Relaxed structures: Hf3AlN

In Hf3AlN, one Hf atom in 18 (14-fold site) was replaced by Ag or Cd. All runs used one cell of 30 atoms, in which the atoms and the lattice relaxed.

Hf3AlN (Cmcm), relaxed in r2SCAN+rVV10:
{"group": "Cmcm", "cell": {"a": 3.298, "b": 11.311, "c": 8.83}, "sites": [["Al", "4c", 0, 0.253, 0.75], ["Hf", "4c", 0, 0.0434, 0.25], ["Hf", "8f", 0, 0.3712, 0.0422], ["N", "4a", 0, 0, 0]]}

Ag substituting for Hf (14-fold site) in Hf3AlN (Cmcm), 1 in 18, relaxed in r2SCAN:
{"group": "Amm2", "cell": {"a": 8.957, "b": 9.806, "c": 11.385}, "sites": [["Ag", "2b", 0.5, 0, 0.2771], ["Al", "2a", 0, 0, 0.0802], ["Al", "2b", 0.5, 0, 0.5892], ["Al", "4d", 0, 0.1719, 0.5822], ["Al", "4e", 0.5, 0.1632, 0.0855], ["Hf", "2a", 0, 0, 0.3829], ["Hf", "4c", 0.2098, 0, 0.7035], ["Hf", "4c", 0.285, 0, 0.9596], ["Hf", "4d", 0, 0.1654, 0.8741], ["Hf", "4e", 0.5, 0.1601, 0.7919], ["Hf", "8f", 0.2112, 0.1633, 0.2053], ["Hf", "8f", 0.2918, 0.1646, 0.4624], ["N", "4c", 0.2347, 0, 0.3377], ["N", "8f", 0.2518, 0.171, 0.8328]]}

Ag substituting for Hf (14-fold site) in Hf3AlN (Cmcm), 1 in 18, relaxed in PBEsol:
{"group": "Amm2", "cell": {"a": 8.918, "b": 9.744, "c": 11.314}, "sites": [["Ag", "2b", 0.5, 0, 0.2786], ["Al", "2a", 0, 0, 0.0807], ["Al", "2b", 0.5, 0, 0.5893], ["Al", "4d", 0, 0.1716, 0.5824], ["Al", "4e", 0.5, 0.1633, 0.0854], ["Hf", "2a", 0, 0, 0.3814], ["Hf", "4c", 0.2103, 0, 0.7041], ["Hf", "4c", 0.2846, 0, 0.9591], ["Hf", "4d", 0, 0.1666, 0.8727], ["Hf", "4e", 0.5, 0.1617, 0.7933], ["Hf", "8f", 0.2121, 0.1634, 0.2058], ["Hf", "8f", 0.2915, 0.1646, 0.4617], ["N", "4c", 0.236, 0, 0.3376], ["N", "8f", 0.2515, 0.1701, 0.8327]]}

Ag substituting for Hf (14-fold site) in Hf3AlN (Cmcm), 1 in 18, relaxed in r2SCAN+rVV10:
{"group": "Amm2", "cell": {"a": 8.929, "b": 9.78, "c": 11.348}, "sites": [["Ag", "2b", 0.5, 0, 0.278], ["Al", "2a", 0, 0, 0.0803], ["Al", "2b", 0.5, 0, 0.5892], ["Al", "4d", 0, 0.1717, 0.5821], ["Al", "4e", 0.5, 0.163, 0.0856], ["Hf", "2a", 0, 0, 0.3827], ["Hf", "4c", 0.2095, 0, 0.7034], ["Hf", "4c", 0.285, 0, 0.9597], ["Hf", "4d", 0, 0.1654, 0.8741], ["Hf", "4e", 0.5, 0.1602, 0.7919], ["Hf", "8f", 0.2112, 0.1634, 0.2051], ["Hf", "8f", 0.292, 0.1646, 0.4625], ["N", "4c", 0.2352, 0, 0.3375], ["N", "8f", 0.2517, 0.1709, 0.8327]]}

Cd substituting for Hf (14-fold site) in Hf3AlN (Cmcm), 1 in 18, relaxed in r2SCAN:
{"group": "Amm2", "cell": {"a": 8.973, "b": 9.83, "c": 11.366}, "sites": [["Al", "2a", 0, 0, 0.0792], ["Al", "2b", 0.5, 0, 0.5884], ["Al", "4d", 0, 0.1712, 0.5823], ["Al", "4e", 0.5, 0.1635, 0.0834], ["Cd", "2b", 0.5, 0, 0.2898], ["Hf", "2a", 0, 0, 0.383], ["Hf", "4c", 0.2096, 0, 0.7035], ["Hf", "4c", 0.2864, 0, 0.9589], ["Hf", "4d", 0, 0.1664, 0.8741], ["Hf", "4e", 0.5, 0.1631, 0.7909], ["Hf", "8f", 0.2094, 0.1638, 0.2051], ["Hf", "8f", 0.2897, 0.1655, 0.4629], ["N", "4c", 0.2336, 0, 0.336], ["N", "8f", 0.251, 0.17, 0.8323]]}

Cd substituting for Hf (14-fold site) in Hf3AlN (Cmcm), 1 in 18, relaxed in PBEsol:
{"group": "Amm2", "cell": {"a": 8.939, "b": 9.764, "c": 11.297}, "sites": [["Al", "2a", 0, 0, 0.0798], ["Al", "2b", 0.5, 0, 0.5884], ["Al", "4d", 0, 0.1713, 0.5826], ["Al", "4e", 0.5, 0.1641, 0.083], ["Cd", "2b", 0.5, 0, 0.2904], ["Hf", "2a", 0, 0, 0.382], ["Hf", "4c", 0.2104, 0, 0.704], ["Hf", "4c", 0.2857, 0, 0.9587], ["Hf", "4d", 0, 0.1671, 0.8726], ["Hf", "4e", 0.5, 0.1641, 0.7926], ["Hf", "8f", 0.2104, 0.1638, 0.2056], ["Hf", "8f", 0.2892, 0.1654, 0.4622], ["N", "4c", 0.2341, 0, 0.3361], ["N", "8f", 0.2508, 0.1694, 0.8323]]}

Cd substituting for Hf (14-fold site) in Hf3AlN (Cmcm), 1 in 18, relaxed in r2SCAN+rVV10:
{"group": "Amm2", "cell": {"a": 8.944, "b": 9.805, "c": 11.327}, "sites": [["Al", "2a", 0, 0, 0.0794], ["Al", "2b", 0.5, 0, 0.5884], ["Al", "4d", 0, 0.171, 0.5823], ["Al", "4e", 0.5, 0.1634, 0.0834], ["Cd", "2b", 0.5, 0, 0.2899], ["Hf", "2a", 0, 0, 0.3828], ["Hf", "4c", 0.2093, 0, 0.7033], ["Hf", "4c", 0.2864, 0, 0.9591], ["Hf", "4d", 0, 0.1665, 0.8742], ["Hf", "4e", 0.5, 0.1632, 0.7909], ["Hf", "8f", 0.2094, 0.1639, 0.2049], ["Hf", "8f", 0.29, 0.1655, 0.463], ["N", "4c", 0.2342, 0, 0.336], ["N", "8f", 0.251, 0.1699, 0.8323]]}
